Relaxed structures: Mn5FeCo4

Films of Mn5FeCo4 with (110) faces were cut to different thicknesses. Each has the bulk's composition, and bare surfaces. The in-plane lattice was held at the bulk's, and all atoms relaxed.

The (110) surface of Mn5FeCo4 (P4/mmm), 4.0 Å film, spin-polarized, relaxed in r2SCAN:
20
Lattice="14.2684 0 0 0 4.031 0 0 0 14.9821" pbc="T T F"
Mn 5.758 2.016 5.693
Mn 8.511 2.016 5.693
Mn 3.039 2.016 6.185
Mn 11.23 2.016 6.185
Mn 0 2.016 6.284
Co 1.561 0 6.781
Fe 7.134 0 6.847
Co 12.707 0 6.781
Co 4.701 0 6.911
Co 9.567 0 6.911
Co 4.701 2.016 8.071
Fe 7.134 2.016 8.135
Co 9.567 2.016 8.071
Co 1.561 2.016 8.201
Co 12.707 2.016 8.201
Mn 0 0 8.698
Mn 3.039 0 8.798
Mn 11.23 0 8.798
Mn 5.758 0 9.29
Mn 8.511 0 9.29

The (110) surface of Mn5FeCo4 (P4/mmm), 4.0 Å film, spin-polarized, relaxed in PBEsol (doubtful):
20
Lattice="13.9991 0 0 0 3.9641 0 0 0 14.9821" pbc="T T F"
Mn 5.577 1.982 6.353
Mn 8.422 1.982 6.353
Mn 0 1.982 6.451
Mn 2.831 1.982 6.453
Mn 11.168 1.982 6.453
Co 1.413 0 6.661
Co 4.263 0 6.664
Fe 7 0 6.718
Co 9.736 0 6.664
Co 12.586 0 6.661
Co 1.413 1.982 8.321
Co 4.263 1.982 8.318
Fe 7 1.982 8.264
Co 9.736 1.982 8.318
Co 12.586 1.982 8.321
Mn 0 0 8.531
Mn 2.831 0 8.53
Mn 11.168 0 8.53
Mn 5.577 0 8.629
Mn 8.422 0 8.629

The (110) surface of Mn5FeCo4 (P4/mmm), 5.9 Å film, spin-polarized, relaxed in r2SCAN:
30
Lattice="14.2684 0 0 0 4.031 0 0 0 16.9641" pbc="T T F"
Co 1.399 0 6.371
Co 4.2 0 6.385
Co 10.068 0 6.385
Co 12.869 0 6.371
Mn 5.58 2.016 6.441
Mn 8.689 2.016 6.441
Mn 0 2.016 6.489
Mn 2.79 2.016 6.49
Mn 11.478 2.016 6.49
Fe 7.134 0 6.634
Mn 0 0 8.482
Mn 2.771 0 8.482
Mn 5.486 0 8.482
Mn 8.782 0 8.482
Mn 11.498 0 8.482
Co 1.394 2.016 8.482
Co 4.189 2.016 8.482
Fe 7.134 2.016 8.482
Co 10.079 2.016 8.482
Co 12.874 2.016 8.482
Fe 7.134 0 10.33
Mn 0 2.016 10.475
Mn 2.79 2.016 10.474
Mn 5.58 2.016 10.523
Mn 8.689 2.016 10.523
Mn 11.478 2.016 10.474
Co 1.399 0 10.593
Co 4.2 0 10.579
Co 10.068 0 10.579
Co 12.869 0 10.593

The (110) surface of Mn5FeCo4 (P4/mmm), 5.9 Å film, spin-polarized, relaxed in PBEsol (doubtful):
30
Lattice="13.9991 0 0 0 3.9641 0 0 0 16.9641" pbc="T T F"
Mn 2.79 1.982 6.44
Mn 5.607 1.982 6.449
Mn 8.392 1.982 6.449
Mn 11.209 1.982 6.44
Mn 0 1.982 6.452
Co 1.393 0 6.633
Co 4.18 0 6.613
Co 9.82 0 6.613
Co 12.606 0 6.633
Fe 7 0 6.729
Mn 0 0 8.482
Mn 2.792 0 8.482
Mn 5.542 0 8.482
Mn 8.457 0 8.482
Mn 11.207 0 8.482
Co 1.394 1.982 8.482
Co 4.199 1.982 8.482
Fe 7 1.982 8.482
Co 9.8 1.982 8.482
Co 12.605 1.982 8.482
Fe 7 0 10.235
Co 1.393 0 10.331
Co 12.606 0 10.331
Co 4.18 0 10.352
Co 9.82 0 10.352
Mn 0 1.982 10.512
Mn 2.79 1.982 10.524
Mn 5.607 1.982 10.515
Mn 8.392 1.982 10.515
Mn 11.209 1.982 10.524

The (110) surface of Mn5FeCo4 (P4/mmm), 7.9 Å film, spin-polarized, relaxed in r2SCAN:
40
Lattice="14.2684 0 0 0 4.031 0 0 0 18.9462" pbc="T T F"
Co 1.395 0 6.333
Co 12.873 0 6.333
Co 4.191 0 6.354
Co 10.077 0 6.354
Mn 5.541 2.016 6.362
Mn 8.727 2.016 6.362
Fe 7.134 0 6.538
Mn 0 2.016 6.482
Mn 2.779 2.016 6.483
Mn 11.489 2.016 6.483
Fe 7.134 2.016 8.264
Mn 0 0 8.426
Mn 2.797 0 8.438
Mn 11.472 0 8.438
Co 4.214 2.016 8.44
Co 10.055 2.016 8.44
Mn 5.574 0 8.47
Mn 8.695 0 8.47
Co 1.396 2.016 8.468
Co 12.873 2.016 8.468
Co 1.396 0 10.478
Co 4.214 0 10.507
Co 10.055 0 10.507
Co 12.873 0 10.478
Mn 0 2.016 10.52
Mn 2.797 2.016 10.509
Mn 5.574 2.016 10.476
Mn 8.695 2.016 10.476
Mn 11.472 2.016 10.509
Fe 7.134 0 10.683
Fe 7.134 2.016 12.408
Mn 0 0 12.464
Mn 2.779 0 12.463
Mn 11.489 0 12.463
Mn 5.541 0 12.584
Mn 8.727 0 12.584
Co 1.395 2.016 12.613
Co 4.191 2.016 12.592
Co 10.077 2.016 12.592
Co 12.873 2.016 12.613

The (110) surface of Mn5FeCo4 (P4/mmm), 7.9 Å film, spin-polarized, relaxed in PBEsol (doubtful):
40
Lattice="13.9991 0 0 0 3.9641 0 0 0 18.9462" pbc="T T F"
Mn 0 1.982 6.442
Mn 2.805 1.982 6.426
Mn 5.607 1.982 6.411
Mn 8.392 1.982 6.411
Mn 11.194 1.982 6.426
Co 1.399 0 6.657
Co 4.206 0 6.661
Co 9.794 0 6.661
Co 12.6 0 6.657
Fe 7 0 6.752
Mn 0 0 8.482
Mn 2.804 0 8.485
Mn 5.594 0 8.525
Mn 8.405 0 8.525
Mn 11.195 0 8.485
Co 1.403 1.982 8.497
Co 4.198 1.982 8.475
Fe 7 1.982 8.492
Co 9.801 1.982 8.475
Co 12.596 1.982 8.497
Co 1.403 0 10.449
Co 12.596 0 10.449
Mn 5.594 1.982 10.421
Mn 8.405 1.982 10.421
Co 4.198 0 10.471
Fe 7 0 10.454
Co 9.801 0 10.471
Mn 0 1.982 10.464
Mn 2.804 1.982 10.462
Mn 11.195 1.982 10.462
Fe 7 1.982 12.195
Co 1.399 1.982 12.289
Co 4.206 1.982 12.285
Co 9.794 1.982 12.285
Co 12.6 1.982 12.289
Mn 0 0 12.504
Mn 2.805 0 12.52
Mn 5.607 0 12.535
Mn 8.392 0 12.535
Mn 11.194 0 12.52
